Sn2Ge3S5 (Immm)

This crystal was modelled from Sn2Ge3Te5 (Immm; itself made from GeTe by substitution) by replacing Te by S.

Method
VASP relaxed the cell in r2SCAN, with PBE PAW potentials (S, Ge_d, Sn_d), a 500 eV cutoff, Gaussian smearing of 0.02 eV. A copy was also relaxed with PBEsol (VASP), the machine-learned potential PET-OMAD-S and MS-B86bl (VASP).

Computing times, on virtual CPUs of a shared Intel Xeon server
Method | k-points | One run
r2SCAN (VASP) | 7×7×7 | 3.6 min on 4 CPUs
PBEsol (VASP) | 7×7×7 | 3.3 min on 2 CPUs
revTPSS (VASP) | 7×7×7 | 5.2 min on 1 CPU
MS-B86bl (VASP) | 7×7×7 | 4.1 min on 6 CPUs
HSE06 (VASP) | 4×4×4 | 15 min on 16 CPUs
PET-OMAD-S | n/a | under 1 s on 1 CPU
One run is the wall time to compute the 10-atom cell from scratch, at fixed geometry with those k-points, plus any analysis of its bands, orbitals and charges, which differs between methods. Semilocal runs correct the energies, forces and stresses of HSE06 (VASP) for a coarse k-mesh, and a single run's time leaves them out.

A machine-learned potential finds that this structure, once disturbed, distorts and gains at least 47 meV per atom. The formation energy's elemental references include the S8 molecule. MS-B86bl is a meta-GGA “made simple”, meant for molecules on metals.

Structure
Orthorhombic, Immm (No. 71), with a = 3.910 Å, b = 5.578 Å, c = 19.800 Å
Ge 4i (0, 0, 0.4044), 2a (0, 0, 0)
Sn 4i (0, 0, 0.1972)
S 4j (0, 1/2, 0.1902), 4j (1/2, 0, 0.0946), 2d (0, 1/2, 0)

Sn has 6 S at 2.79 to 2.97 Å; Ge has 6 S at 2.71 to 2.79 Å.

Properties
Formation energy (eV/atom): r2SCAN gives −0.227, PBEsol gives −0.326, PET-OMAD-S gives −0.336, MS-B86bl gives −0.143
Volume per atom (Å³): r2SCAN gives 21.59, PBEsol gives 20.90, PET-OMAD-S gives 20.86, MS-B86bl gives 21.80

It has no band gap in r2SCAN. It has none in HSE06 either.

Stability
At 0 K, PET-OMAD-S finds it unstable, with imaginary vibration at the zone centre (down to 102i cm⁻¹).